Computed properties of Hf2N2S (P63/mmc)

The starting structure is that of Zr2N2S (P6_3/mmc), with Zr replaced by Hf.

Structure relaxed by PBEsol in the program VASP. Also run on that structure: the hybrid HSE06@PBE (GPAW). Relaxed separately: the machine-learned potential PET-OMAD-S.

Computing times, on virtual CPUs of a shared server
Method | k-points | One run
PBEsol (VASP) | 8×8×2 | not given
r2SCAN (VASP) | 8×8×2 | not given
HSE06@PBE (GPAW) | 5×5×1 | 1.9 min on 4 CPUs
PET-OMAD-S | n/a | under 1 s on 1 CPU
One run is the wall time to compute the 10-atom cell from scratch, at fixed geometry with those k-points, plus any analysis of its bands, orbitals and charges, which differs between methods.

The HSE06@PBE k-mesh misses a band edge, which was reached by a step of 0.46 eV along the PBEsol bands. The formation energy's elemental references include the S8 molecule.

The crystal is hexagonal (P63/mmc). Its primitive cell in JSON:
{"lattice_angstrom": [[3.5572, 0.0, 0.0], [-1.7786, 3.0806, 0.0], [0.0, 0.0, 12.6271]], "species": ["N", "N", "N", "N", "S", "S", "Hf", "Hf", "Hf", "Hf"], "fractional": [[0.6667, 0.3333, 0.5683], [0.3333, 0.6667, 0.0683], [0.3333, 0.6667, 0.4317], [0.6667, 0.3333, 0.9317], [0.0, 0.0, 0.25], [0.0, 0.0, 0.75], [0.3333, 0.6667, 0.6026], [0.6667, 0.3333, 0.1026], [0.6667, 0.3333, 0.3974], [0.3333, 0.6667, 0.8974]]}

Property | PBEsol | HSE06@PBE | PET-OMAD-S
Band gap (eV) | 0.80 | 1.90 | n/a
Formation energy (eV/atom) | −1.919 | n/a | −1.903
Volume per atom (Å³) | 13.84 | n/a | 13.89
Mean static permittivity | 20.1 | n/a | n/a
Bulk modulus (GPa) | 184 | n/a | 175

In PBEsol the gap is indirect; the valence edge is mainly N p and S p; the conduction edge is mainly Hf d.

At 0 K, PBEsol finds no imaginary vibration at the zone centre.